Computed properties of Hf3Zr2O10 (R-3m)

Hf3Zr2O10 was modelled from Hf3Ti2O10 (R-3m; itself made from HfO2 by substitution) by replacing Ti by Zr.

We optimised the atoms and lattice with plane-wave r2SCAN in VASP, keeping the symmetry. For comparison we relaxed it with PBEsol (Quantum ESPRESSO) and the machine-learned potential PET-OMat-S.

Computing times, on virtual CPUs of a shared Intel Xeon server
Method | k-points | One run
r2SCAN (VASP) | 10×10×10 | not given
PBEsol (Quantum ESPRESSO) | 10×10×10 | 7 min on 16 CPUs
PET-OMat-S | n/a | under 1 s on 1 CPU
One run is the wall time to compute the 15-atom cell from scratch, at fixed geometry with those k-points, plus any analysis of its bands, orbitals and charges, which differs between methods.

A machine-learned potential finds that this structure, once disturbed, distorts and gains at least 10 meV per atom.

The crystal is trigonal (R-3m). Its primitive cell in extended XYZ format, in Å:
15
Lattice="3.5758 0 0 -1.7879 -3.0968 0 0 2.0645 -14.5969" pbc="T T T"
O 0 -2.065 -5.14
O 1.788 -1.032 -3.675
O 1.788 -1.032 -8.022
O 0 0 -6.575
O 0 0 -10.922
O 1.788 1.032 -9.457
O 1.788 1.032 -13.881
O 1.788 -1.032 -12.42
O 0 0 -2.177
O 0 -2.065 -0.716
Zr 0 -2.065 -2.926
Zr 1.788 1.032 -11.671
Hf 1.788 -1.032 -5.856
Hf 0 0 -8.741
Hf 0 0 0

Hf has 8 O at 2.17 to 2.19 Å; Zr has 8 O at 2.20 to 2.21 Å.

At 0 K, PET-OMat-S finds it unstable, with imaginary vibration in a supercell of 60 atoms (down to 214i cm⁻¹).

Property | Method and value
Band gap (eV) | r2SCAN gives 4.01, PBEsol gives 3.50
Formation energy (eV/atom) | r2SCAN gives −3.806, PBEsol gives −3.530
Volume per atom (Å³) | r2SCAN gives 10.78, PBEsol gives 10.65, PET-OMat-S gives 10.99
Bulk modulus (GPa) | PET-OMat-S gives 239
Harmonic-mean electron mass (m_e) | r2SCAN gives 1.081
Harmonic-mean hole mass (m_e) | r2SCAN gives 0.71

In r2SCAN the gap is indirect; the valence edge is mainly O p; the conduction edge is mainly Zr d.